V6BiN2 (P312)

V6BiN2 was modelled from V6PN2 (P312; itself made from V2N by substitution) by replacing P by Bi.

How was it computed?
The geometry is from LDA (GPAW, 850 eV cutoff) under symmetry constraints. Values from the machine-learned potential PET-OMAD-S and PW91 (VASP) follow a separate relaxation.

Computing times, on virtual CPUs of a shared server
Method | k-points | One run
LDA (GPAW) | 8×8×8 | 2.5 min on 8 CPUs
PW91 (VASP) | 8×8×8 | not given
r2SCAN (VASP) | 8×8×8 | not given
PET-OMAD-S | n/a | under 1 s on 1 CPU
One run is the wall time to compute the 9-atom cell from scratch, at fixed geometry with those k-points, plus any analysis of its bands, orbitals and charges, which differs between methods.

A machine-learned potential finds that this structure, once disturbed, distorts and gains at least 205 meV per atom. The density of states is a broadened average over interpolated bands, and can be 20% or more from the value at the Fermi level itself.

Where are the atoms?
The crystal is trigonal, P312 (No. 149), with a = 5.513 Å, c = 4.469 Å. Its sites are N 1a (0, 0, 0), 1f (2/3, 1/3, 1/2); Bi 1d (1/3, 2/3, 1/2); V 6l (0.3404, 0.0896, 0.238).

What does the calculation predict?
Method | Formation energy (eV/atom) | Volume per atom (Å³) | Density of states at E_F (states/eV per atom)
LDA | −0.319 | 13.07 | 0.87
PET-OMAD-S | −0.254 | 13.35 | n/a
PW91 | −0.160 | 13.97 | 0.96

It has no band gap in LDA, and the states at the Fermi level are mainly V d.

What is known of its stability?
At 0 K, PET-OMAD-S finds it unstable against strain.